Crystal record: Mg2ZnSTe2 (P3m1)

Mg2ZnSTe2 was derived from Cd2ZnSTe2 (P3m1; itself made from CdTe by substitution) by replacing Cd by Mg.

The geometry is from PBE (VASP, 450 eV cutoff) under symmetry constraints. Values from the machine-learned potential PET-OMat-S follow a separate relaxation.

Computing times, on virtual CPUs of a shared server
Method | k-points | One run
PBE (VASP) | 6×6×2 | 30 s on 1 CPU
PET-OMat-S | n/a | under 1 s on 1 CPU
One run is the wall time to compute the 6-atom cell from scratch, at fixed geometry with those k-points, plus any analysis of its bands, orbitals and charges, which differs between methods.

Spin-orbit coupling is left out of the properties listed below, though the crystal holds Te. The formation energy's elemental references include the S8 molecule.

{"space_group": "P3m1 (No. 156)", "abc_angstrom": [4.335, 4.335, 10.772], "angles": [90, 90, 120], "sites": [["S", "1b", 0.3333, 0.6667, 0.0764], ["Zn", "1a", 0, 0, 0.0186], ["Mg", "1c", 0.6667, 0.3333, 0.6686], ["Mg", "1b", 0.3333, 0.6667, 0.3037], ["Te", "1a", 0, 0, 0.7727], ["Te", "1c", 0.6667, 0.3333, 0.4101]]}

Zn has 3 S at 2.58 and 1 Te at 2.65 Å.

At 0 K, PET-OMat-S finds no imaginary vibration in a supercell of 24 atoms.

Property | PBE | PET-OMat-S
Band gap (eV) | 0.58 | n/a
Formation energy (eV/atom) | −0.754 | −0.762
Volume per atom (Å³) | 29.21 | 29.28
Bulk modulus (GPa) | n/a | 39
Harmonic-mean electron mass (m_e) | 0.160 | n/a
Harmonic-mean hole mass (m_e) | 0.37 | n/a

In PBE the gap is direct; the valence edge is mainly Te p; the conduction edge is mainly Zn s and S s.